Monoclinic ZrTi7N8 from first principles

The starting structure is that of TiN (Fm-3m), with 1/8 of the Ti replaced by Zr in one ordered arrangement.

How was it computed?
PBEsol: plane-wave DFT (Quantum ESPRESSO), gave the structure
MACE-MPA-0: machine-learned potential, relaxed for itself

Computing times, on virtual CPUs of a shared server
Method | k-points | One run
PBEsol (Quantum ESPRESSO) | 6×10×3 | 5 min on 16 CPUs
MACE-MPA-0 | n/a | under 1 s on 1 CPU
One run is the wall time to compute the 16-atom cell from scratch, at fixed geometry with those k-points, plus any analysis of its bands, orbitals and charges, which differs between methods.

The density of states is a broadened average over interpolated bands, and can be 20% or more from the value at the Fermi level itself. The k-mesh alone can make changes of about 3% in the density of states, so its trend here is hardly resolved.

Where are the atoms?
The crystal is monoclinic (P2/m). Its primitive cell in fractional coordinates:
a, b, c = 5.21, 3.005, 9.982 Å; α, β, γ = 90°, 99.95°, 90°
N 0.3854 0 0.6304
N 0.1304 0.5 0.365
N 0.8739 0 0.123
N 0.6258 0.5 0.878
N 0.8696 0.5 0.635
N 0.6146 0 0.3696
N 0.3742 0.5 0.122
N 0.1261 0 0.877
Ti 0.748 0 0.7541
Ti 0.5 0.5 0.5
Ti 0.252 0 0.2459
Ti 0 0.5 0
Ti 0.2554 0.5 0.7557
Ti 0.7446 0.5 0.2443
Ti 0.5 0 0
Zr 0 0 0.5

What does the calculation predict?
Property | Method and value
Formation energy (eV/atom) | PBEsol gives −1.949, MACE-MPA-0 gives −1.748
Volume per atom (Å³) | PBEsol gives 9.62, MACE-MPA-0 gives 9.91
Bulk modulus (GPa) | MACE-MPA-0 gives 248
Density of states within 0.4 eV of E_F (states/eV per atom) | PBEsol gives 0.40

It has no band gap in PBEsol, and the states at the Fermi level are mainly Ti d.

What is known of its stability?
At 0 K, MACE-MPA-0 finds no imaginary vibration in a supercell of 64 atoms.